Relaxed structures: Nb2SiC

Films of Nb2SiC with (110) faces were cut to different thicknesses. Each has the bulk's composition, and bare surfaces. Indices refer to the conventional cell of the ordered crystal (P4/mmm). On the cubic axes of the simpler crystal in which C and Si aren't told apart, (110) is of the type {100}. The in-plane lattice was held at the bulk's, and all atoms relaxed.

The (110) surface of Nb2SiC (P4/mmm), 4.8 Å film, relaxed in PBE (Quantum ESPRESSO):
8
Lattice="4.8496 0 0 0 4.8393 0 0 0 15.4171" pbc="T T F"
Si 0 0 5.902
Nb 2.425 0 6.681
C 2.425 2.42 6.734
Nb 0 2.42 6.756
Nb 0 0 8.661
C 2.425 0 8.684
Nb 2.425 2.42 8.736
Si 0 2.42 9.515

The (110) surface of Nb2SiC (P4/mmm), 7.3 Å film, relaxed in PBE (Quantum ESPRESSO):
12
Lattice="4.8496 0 0 0 4.8393 0 0 0 17.8343" pbc="T T F"
Si 0 0 5.964
Nb 0 2.42 6.562
C 2.425 2.42 6.689
Nb 2.425 0 6.829
Nb 0 0 8.917
C 2.425 0 8.917
Si 0 2.42 8.917
Nb 2.425 2.42 8.917
Nb 2.425 0 11.005
C 2.425 2.42 11.145
Nb 0 2.42 11.272
Si 0 0 11.871

The (110) surface of Nb2SiC (P4/mmm), 9.7 Å film, relaxed in PBE (Quantum ESPRESSO):
16
Lattice="4.8496 0 0 0 4.8393 0 0 0 20.2514" pbc="T T F"
Si 0 0 5.851
Nb 0 2.42 6.661
Nb 2.425 0 6.776
C 2.425 2.42 6.773
Nb 0 0 8.617
C 2.425 0 8.845
Nb 2.425 2.42 8.923
Si 0 2.42 9.148
Si 0 0 11.103
Nb 2.425 0 11.329
C 2.425 2.42 11.406
Nb 0 2.42 11.634
C 2.425 0 13.479
Nb 2.425 2.42 13.475
Nb 0 0 13.591
Si 0 2.42 14.401
